Computed properties of Mg3GaC (Pm-3m)

Mg3GaC was modelled from Zn3GaN (Pm-3m; itself made from Mn3IrN by substitution) by replacing Zn by Cu, then replacing Cu by Mg, then replacing N by C.

PBEsol: plane-wave DFT (Quantum ESPRESSO), gave the structure
PET-MAD-S 1.6: machine-learned potential, relaxed for itself
RPBE: plane-wave DFT (our DFT code), relaxed for itself

Computing times, on virtual CPUs of a shared Intel Xeon (Granite Rapids) server
Method | k-points | One run
PBEsol (Quantum ESPRESSO) | 9×9×9 | 2.3 min on 1 CPU
RPBE (our DFT code) | 9×9×9 | not given
PET-MAD-S 1.6 | n/a | under 1 s on 1 CPU
One run is the wall time to compute the 5-atom cell from scratch, at fixed geometry with those k-points, plus any analysis of its bands, orbitals and charges, which differs between methods.

The density of states is a broadened average over interpolated bands, and can be 20% or more from the value at the Fermi level itself. The formation energy's elemental references include diamond-cubic C.

data_Mg3GaC
_symmetry_space_group_name_H-M 'Pm-3m'
_symmetry_Int_Tables_number 221
_cell_length_a 4.372
_cell_length_b 4.372
_cell_length_c 4.372
_cell_angle_alpha 90
_cell_angle_beta 90
_cell_angle_gamma 90
loop_
_atom_site_label
_atom_site_fract_x
_atom_site_fract_y
_atom_site_fract_z
C1 0.5 0.5 0.5
Mg1 0 0.5 0.5
Ga1 0 0 0

Property | PBEsol | PET-MAD-S 1.6 | RPBE
Formation energy (eV/atom) | 0.138 | 0.092 | 0.107
Volume per atom (Å³) | 16.71 | 16.68 | 17.71
Bulk modulus (GPa) | 68 | 72 | 60
Density of states at E_F (states/eV per atom) | 0.33 | n/a | 0.35
Shear modulus (GPa) | 46 | 38 | 39
Debye temperature from elasticity (K) | 500 | 455 | 462
Highest phonon at Γ (cm⁻¹) | n/a | 564 | n/a

It has no band gap in PBEsol, and the states at the Fermi level are mainly Ga p and C p.

At 0 K, PBEsol in the program VASP finds no imaginary vibration at the zone centre. In PBEsol it is unstable against its elements.